Cd5HgTe6 (P31m)

Cd5HgTe6 was derived from HgTe (Cmcm) by relaxing it anew from the wurtzite structure, then replacing 83.3% of the Hg by Cd in an ordered pattern.

Structure relaxed by r2SCAN in the program VASP. Also run on that structure: the hybrid HSE06 (VASP). Relaxed separately: PBEsol (VASP) and the machine-learned potential PET-OMAD-S.

Computing times, on virtual CPUs of a shared Intel Xeon server
Method | k-points | One run
r2SCAN (VASP) | 4×4×4 | not given
r2SCAN (GPAW) | 4×4×4 | 8.2 min on 2 CPUs
PBEsol (VASP) | 4×4×4 | not given
revTPSS (VASP) | 4×4×4 | not given
MVS (VASP) | 4×4×4 | not given
CAM-B3LYP (VASP) | 2×2×2 | not given
HSE06 (VASP) | 2×2×2 | not given
PET-OMAD-S | n/a | under 1 s on 1 CPU
One run is the wall time to compute the 12-atom cell from scratch, at fixed geometry with those k-points, plus any analysis of its bands, orbitals and charges, which differs between methods.

Spin-orbit coupling is left out of the properties listed below, though the crystal holds Hg and Te.

The crystal is trigonal, P31m (No. 157), with a = 8.025 Å, c = 7.603 Å. Its sites are Te 3c (0, 0.3340, 0.374), 1a (0, 0, 0.876), 2b (1/3, 2/3, 0.874); Cd 3c (0, 0.3336, 0.000), 2b (1/3, 2/3, 0.500); Hg 1a (0, 0, 0.501). Cd has 4 Te at 2.84 to 2.85 Å; Hg has 4 Te at 2.85 Å.

Property | Method and value
Band gap (eV) | r2SCAN gives 0.88, HSE06 gives 1.26, PBEsol gives 0.41
Formation energy (eV/atom) | r2SCAN gives −0.497, PBEsol gives −0.334, PET-OMAD-S gives −0.336
Volume per atom (Å³) | r2SCAN gives 35.33, PBEsol gives 34.29, PET-OMAD-S gives 34.32
Bulk modulus (GPa) | PET-OMAD-S gives 40
Harmonic-mean electron mass (m_e) | r2SCAN gives 0.074, PBEsol gives 0.039
Harmonic-mean hole mass (m_e) | r2SCAN gives 0.20, PBEsol gives 0.12

In r2SCAN the gap is direct in this ordered cell; the valence edge is mainly Te p; the conduction edge is mainly Cd s and Te s. CAM-B3LYP typically makes a semiconductor's gap 2.5 eV too wide. The hybrid CAM-B3LYP in the program VASP disagrees on the band gap, giving 3.61 eV. MVS in the program VASP disagrees on the band gap, giving 2.07 eV.

At 0 K, PET-OMAD-S finds no imaginary vibration at the zone centre.